Sc3HfN4 (Cmmm)

Sc3HfN4 was derived from Sc3TiN4 (Cmmm) by replacing Ti by Hf.

Structure relaxed by r2SCAN in our DFT code. Relaxed separately: the hybrid HSE06 (our DFT code) and PBEsol (our DFT code).

Computing times, on virtual CPUs of a shared AMD EPYC server
Method | k-points | One run
r2SCAN (our DFT code) | 8×8×12 | 90 s on 1 CPU
PBEsol (our DFT code) | 8×8×12 | 48 s on 1 CPU
MS1 (VASP) | 8×8×12 | not given
revTPSS (VASP) | 8×8×12 | not given
HSE06 (our DFT code) | 7×7×10 | 40 s on 6 CPUs
One run is the wall time to compute the 8-atom cell from scratch, at fixed geometry with those k-points, plus any analysis of its bands, orbitals and charges, which differs between methods.

The resistivity is only the part that phonons cause in a perfect, ordered crystal, by the Boltzmann equation with harmonic phonons and no thermal expansion. In tests, half of 74 compounds measured 1.1 to 2 times r2SCAN's value, or 1.2 to 2.1 times PBEsol's, in part from their defects. A quarter measured more, carbides often several times as much, and a few about a third less than was computed. Spin-orbit coupling is left out, and can matter with Hf: in tests with Ta, W, Re, Ir and Pt, leaving it out put the resistivity 4 to 36% low. The mean over directions is the inverse of the mean conductivity, and is near a polycrystal's value. HSE06 tends to make a metal's bands too wide and its moments too large, so a GGA is often nearer to measurement. The density of states is a broadened average over interpolated bands, and can be 20% or more from the value at the Fermi level itself.

The crystal is orthorhombic (Cmmm). Its primitive cell in POSCAR format:
Sc3HfN4
1.0
3.1835 -4.4978 0
3.1835 4.4978 0
0 0 3.1839
N Sc Hf
4 3 1
Direct
0.2542 0.2542 0.5
0.7458 0.7458 0.5
0.7473 0.2527 0
0.2527 0.7473 0
0 0 0
0 0.5 0.5
0.5 0 0.5
0.5 0.5 0

At 0 K, r2SCAN finds no imaginary vibration in a supercell of 128 atoms.

Property | r2SCAN | HSE06 | PBEsol
Formation energy (eV/atom) | −2.197 | −2.080 | −2.102
Volume per atom (Å³) | 11.40 | 11.33 | 11.17
Resistivity from phonons at 300 K (mean over directions), in μΩ cm | 10.2 | n/a | 9.7
Bulk modulus (GPa) | n/a | 233 | 231
Density of states at E_F (states/eV per atom) | 0.14 | 0.12 | 0.14

It has no band gap in r2SCAN, and the states at the Fermi level are mainly Sc d and Hf d. It has none in HSE06 either.